Relaxed structures: Si2CGe

Biaxial strain was applied to Si2CGe in the (001) plane. Positive strain is tensile. Indices refer to the conventional cell of the ordered crystal (I-42d). The atoms and the rest of the lattice relaxed, so that the only stress is the imposed one.

Si2CGe (I-42d), -1% biaxial strain in the (001) plane, relaxed in r2SCAN (VASP):
{"group": "I-42d", "cell": {"a": 4.921, "c": 9.715}, "sites": [["C", "4a", 0, 0, 0], ["Ge", "4b", 0, 0, 0.5], ["Si", "8d", 0.1794, 0.25, 0.125]]}

Si2CGe (I-42d), -1% biaxial strain in the (001) plane, relaxed in PBEsol (VASP):
{"group": "I-42d", "cell": {"a": 4.919, "c": 9.684}, "sites": [["C", "4a", 0, 0, 0], ["Ge", "4b", 0, 0, 0.5], ["Si", "8d", 0.1769, 0.25, 0.125]]}

Si2CGe (I-42d), -1% biaxial strain in the (001) plane, relaxed in LDA (CP2K):
{"group": "I-42d", "cell": {"a": 4.871, "c": 9.611}, "sites": [["C", "4a", 0, 0, 0], ["Ge", "4b", 0, 0, 0.5], ["Si", "8d", 0.1783, 0.25, 0.125]]}

Si2CGe (I-42d), +1% biaxial strain in the (001) plane, relaxed in r2SCAN (VASP):
{"group": "I-42d", "cell": {"a": 5.021, "c": 9.57}, "sites": [["C", "4a", 0, 0, 0], ["Ge", "4b", 0, 0, 0.5], ["Si", "8d", 0.1803, 0.25, 0.125]]}

Si2CGe (I-42d), +1% biaxial strain in the (001) plane, relaxed in PBEsol (VASP):
{"group": "I-42d", "cell": {"a": 5.019, "c": 9.52}, "sites": [["C", "4a", 0, 0, 0], ["Ge", "4b", 0, 0, 0.5], ["Si", "8d", 0.1778, 0.25, 0.125]]}

Si2CGe (I-42d), +1% biaxial strain in the (001) plane, relaxed in LDA (CP2K):
{"group": "I-42d", "cell": {"a": 4.97, "c": 9.457}, "sites": [["C", "4a", 0, 0, 0], ["Ge", "4b", 0, 0, 0.5], ["Si", "8d", 0.179, 0.25, 0.125]]}

Si2CGe (I-42d), +2% biaxial strain in the (001) plane, relaxed in r2SCAN (VASP):
{"group": "I-42d", "cell": {"a": 5.07, "c": 9.495}, "sites": [["C", "4a", 0, 0, 0], ["Ge", "4b", 0, 0, 0.5], ["Si", "8d", 0.1805, 0.25, 0.125]]}

Si2CGe (I-42d), +2% biaxial strain in the (001) plane, relaxed in PBEsol (VASP):
{"group": "I-42d", "cell": {"a": 5.068, "c": 9.433}, "sites": [["C", "4a", 0, 0, 0], ["Ge", "4b", 0, 0, 0.5], ["Si", "8d", 0.178, 0.25, 0.125]]}

Si2CGe (I-42d), +2% biaxial strain in the (001) plane, relaxed in LDA (CP2K):
{"group": "I-42d", "cell": {"a": 5.019, "c": 9.377}, "sites": [["C", "4a", 0, 0, 0], ["Ge", "4b", 0, 0, 0.5], ["Si", "8d", 0.1793, 0.25, 0.125]]}

Si2CGe (I-42d), +2% biaxial strain in the (001) plane, other dimensions held, relaxed in r2SCAN (VASP):
{"group": "I-42d", "cell": {"a": 5.07, "c": 9.643}, "sites": [["C", "4a", 0, 0, 0], ["Ge", "4b", 0, 0, 0.5], ["Si", "8d", 0.1807, 0.25, 0.125]]}

Si2CGe (I-42d), +2% biaxial strain in the (001) plane, other dimensions held, relaxed in PBEsol (VASP):
{"group": "I-42d", "cell": {"a": 5.068, "c": 9.603}, "sites": [["C", "4a", 0, 0, 0], ["Ge", "4b", 0, 0, 0.5], ["Si", "8d", 0.1781, 0.25, 0.125]]}

Si2CGe (I-42d), +2% biaxial strain in the (001) plane, other dimensions held, relaxed in LDA (CP2K):
{"group": "I-42d", "cell": {"a": 5.019, "c": 9.535}, "sites": [["C", "4a", 0, 0, 0], ["Ge", "4b", 0, 0, 0.5], ["Si", "8d", 0.1794, 0.25, 0.125]]}
